Relaxed structures: Rh4CuZnGa2

In Rh4CuZnGa2, one Cu atom in 4 was replaced by Ag or Pt. All runs used one cell of 32 atoms, in which the atoms and the lattice relaxed.

Rh4CuZnGa2 (P4/mmm), relaxed in HSE06:
{"group": "P4/mmm", "cell": {"a": 4.213, "c": 5.956}, "sites": [["Cu", "1a", 0, 0, 0], ["Ga", "1b", 0, 0, 0.5], ["Ga", "1c", 0.5, 0.5, 0], ["Rh", "4i", 0, 0.5, 0.2501], ["Zn", "1d", 0.5, 0.5, 0.5]]}

Ag substituting for Cu in Rh4CuZnGa2 (P4/mmm), 1 in 4, relaxed in r2SCAN:
{"group": "I4/mmm", "cell": {"a": 8.462, "c": 11.969}, "sites": [["Ag", "2a", 0, 0, 0], ["Cu", "2b", 0, 0, 0.5], ["Cu", "4c", 0, 0.5, 0], ["Ga", "4d", 0, 0.5, 0.25], ["Ga", "4e", 0, 0, 0.2502], ["Ga", "8h", 0.2499, 0.2499, 0.5], ["Rh", "16n", 0, 0.2488, 0.3761], ["Rh", "16n", 0, 0.2566, 0.128], ["Zn", "8f", 0.25, 0.25, 0.25]]}

Ag substituting for Cu in Rh4CuZnGa2 (P4/mmm), 1 in 4, relaxed in PBEsol:
{"group": "I4/mmm", "cell": {"a": 8.432, "c": 11.919}, "sites": [["Ag", "2a", 0, 0, 0], ["Cu", "2b", 0, 0, 0.5], ["Cu", "4c", 0, 0.5, 0], ["Ga", "4d", 0, 0.5, 0.25], ["Ga", "4e", 0, 0, 0.25], ["Ga", "8h", 0.2499, 0.2499, 0], ["Rh", "16n", 0, 0.2488, 0.3762], ["Rh", "16n", 0, 0.2564, 0.1278], ["Zn", "8f", 0.25, 0.25, 0.25]]}

Ag substituting for Cu in Rh4CuZnGa2 (P4/mmm), 1 in 4, relaxed in r2SCAN+D3(BJ)-ATM:
{"group": "I4/mmm", "cell": {"a": 8.442, "c": 11.941}, "sites": [["Ag", "2a", 0, 0, 0], ["Cu", "2b", 0, 0, 0.5], ["Cu", "4c", 0, 0.5, 0], ["Ga", "4d", 0, 0.5, 0.25], ["Ga", "4e", 0, 0, 0.2502], ["Ga", "8h", 0.25, 0.25, 0.5], ["Rh", "16n", 0, 0.2488, 0.3761], ["Rh", "16n", 0, 0.2566, 0.128], ["Zn", "8f", 0.25, 0.25, 0.25]]}

Ag substituting for Cu in Rh4CuZnGa2 (P4/mmm), 1 in 4, relaxed in HSE06:
{"group": "I4/mmm", "cell": {"a": 8.459, "c": 11.98}, "sites": [["Ag", "2a", 0, 0, 0], ["Cu", "2b", 0, 0, 0.5], ["Cu", "4c", 0, 0.5, 0], ["Ga", "4d", 0, 0.5, 0.25], ["Ga", "4e", 0, 0, 0.2505], ["Ga", "8h", 0.2496, 0.2496, 0.5], ["Rh", "16n", 0, 0.2491, 0.3755], ["Rh", "16n", 0, 0.2559, 0.1281], ["Zn", "8f", 0.25, 0.25, 0.25]]}

Pt substituting for Cu in Rh4CuZnGa2 (P4/mmm), 1 in 4, relaxed in r2SCAN:
{"group": "I4/mmm", "cell": {"a": 8.462, "c": 11.955}, "sites": [["Cu", "2b", 0, 0, 0.5], ["Cu", "4c", 0, 0.5, 0], ["Ga", "4d", 0, 0.5, 0.25], ["Ga", "4e", 0, 0, 0.2518], ["Ga", "8h", 0.2484, 0.2484, 0.5], ["Pt", "2a", 0, 0, 0], ["Rh", "16n", 0, 0.2506, 0.375], ["Rh", "16n", 0, 0.2524, 0.126], ["Zn", "8f", 0.25, 0.25, 0.25]]}

Pt substituting for Cu in Rh4CuZnGa2 (P4/mmm), 1 in 4, relaxed in PBEsol:
{"group": "I4/mmm", "cell": {"a": 8.432, "c": 11.906}, "sites": [["Cu", "2b", 0, 0, 0.5], ["Cu", "4c", 0, 0.5, 0], ["Ga", "4d", 0, 0.5, 0.25], ["Ga", "4e", 0, 0, 0.2516], ["Ga", "8h", 0.2485, 0.2485, 0.5], ["Pt", "2a", 0, 0, 0], ["Rh", "16n", 0, 0.2507, 0.3751], ["Rh", "16n", 0, 0.2523, 0.1258], ["Zn", "8f", 0.25, 0.25, 0.25]]}

Pt substituting for Cu in Rh4CuZnGa2 (P4/mmm), 1 in 4, relaxed in r2SCAN+D3(BJ)-ATM:
{"group": "I4/mmm", "cell": {"a": 8.442, "c": 11.926}, "sites": [["Cu", "2b", 0, 0, 0.5], ["Cu", "4c", 0, 0.5, 0], ["Ga", "4d", 0, 0.5, 0.25], ["Ga", "4e", 0, 0, 0.2518], ["Ga", "8h", 0.2484, 0.2484, 0.5], ["Pt", "2a", 0, 0, 0], ["Rh", "16n", 0, 0.2506, 0.375], ["Rh", "16n", 0, 0.2524, 0.126], ["Zn", "8f", 0.25, 0.25, 0.25]]}

Pt substituting for Cu in Rh4CuZnGa2 (P4/mmm), 1 in 4, relaxed in HSE06:
{"group": "I4/mmm", "cell": {"a": 8.459, "c": 11.956}, "sites": [["Cu", "2b", 0, 0, 0.5], ["Cu", "4c", 0, 0.5, 0], ["Ga", "4d", 0, 0.5, 0.25], ["Ga", "4e", 0, 0, 0.2521], ["Ga", "8h", 0.248, 0.248, 0.5], ["Pt", "2a", 0, 0, 0], ["Rh", "16n", 0, 0.2509, 0.3745], ["Rh", "16n", 0, 0.2513, 0.1258], ["Zn", "8f", 0.25, 0.25, 0.25]]}
